Relaxed structures: MoSTe

Biaxial strain was applied to MoSTe in the (0001) plane. Positive strain is tensile. Indices refer to the conventional cell of the ordered crystal (R3m). The atoms and the rest of the lattice relaxed, so that the only stress is the imposed one.

MoSTe (R3m), relaxed in rev-vdW-DF2 (Quantum ESPRESSO):
{"group": "R3m", "cell": {"a": 3.359, "c": 19.482}, "sites": [["Mo", "3a", 0, 0, 0.9996], ["S", "3a", 0, 0, 0.2576], ["Te", "3a", 0, 0, 0.4318]]}

MoSTe (R3m), -1% biaxial strain in the (0001) plane, relaxed in r2SCAN+D3(BJ) (VASP):
{"group": "R3m", "cell": {"a": 3.317, "c": 19.616}, "sites": [["Mo", "3a", 0, 0, 0], ["S", "3a", 0, 0, 0.7417], ["Te", "3a", 0, 0, 0.5693]]}

MoSTe (R3m), -1% biaxial strain in the (0001) plane, relaxed in rev-vdW-DF2 (Quantum ESPRESSO):
{"group": "R3m", "cell": {"a": 3.325, "c": 19.609}, "sites": [["Mo", "3a", 0, 0, 0.9996], ["S", "3a", 0, 0, 0.2575], ["Te", "3a", 0, 0, 0.4319]]}

MoSTe (R3m), +1% biaxial strain in the (0001) plane, relaxed in r2SCAN+D3(BJ) (VASP):
{"group": "R3m", "cell": {"a": 3.384, "c": 19.384}, "sites": [["Mo", "3a", 0, 0, 0], ["S", "3a", 0, 0, 0.7415], ["Te", "3a", 0, 0, 0.5695]]}

MoSTe (R3m), +1% biaxial strain in the (0001) plane, relaxed in rev-vdW-DF2 (Quantum ESPRESSO):
{"group": "R3m", "cell": {"a": 3.393, "c": 19.357}, "sites": [["Mo", "3a", 0, 0, 0.0004], ["S", "3a", 0, 0, 0.7424], ["Te", "3a", 0, 0, 0.5683]]}

MoSTe (R3m), +2% biaxial strain in the (0001) plane, relaxed in r2SCAN+D3(BJ) (VASP):
{"group": "R3m", "cell": {"a": 3.417, "c": 19.272}, "sites": [["Mo", "3a", 0, 0, 0], ["S", "3a", 0, 0, 0.2586], ["Te", "3a", 0, 0, 0.4304]]}

MoSTe (R3m), +2% biaxial strain in the (0001) plane, relaxed in rev-vdW-DF2 (Quantum ESPRESSO):
{"group": "R3m", "cell": {"a": 3.426, "c": 19.232}, "sites": [["Mo", "3a", 0, 0, 0.9996], ["S", "3a", 0, 0, 0.2577], ["Te", "3a", 0, 0, 0.4317]]}

MoSTe (R3m), +2% biaxial strain in the (0001) plane, relaxed in r2SCAN+rVV10 (VASP):
{"group": "R3m", "cell": {"a": 3.425, "c": 19.414}, "sites": [["Mo", "3a", 0, 0, 0], ["S", "3a", 0, 0, 0.7408], ["Te", "3a", 0, 0, 0.5702]]}

MoSTe (R3m), +2% biaxial strain in the (0001) plane, other dimensions held, relaxed in r2SCAN+D3(BJ) (VASP):
{"group": "R3m", "cell": {"a": 3.417, "c": 19.496}, "sites": [["Mo", "3a", 0, 0, 0.0001], ["S", "3a", 0, 0, 0.2595], ["Te", "3a", 0, 0, 0.4294]]}

MoSTe (R3m), +2% biaxial strain in the (0001) plane, other dimensions held, relaxed in rev-vdW-DF2 (Quantum ESPRESSO):
{"group": "R3m", "cell": {"a": 3.426, "c": 19.48}, "sites": [["Mo", "3a", 0, 0, 0.9997], ["S", "3a", 0, 0, 0.2587], ["Te", "3a", 0, 0, 0.4306]]}
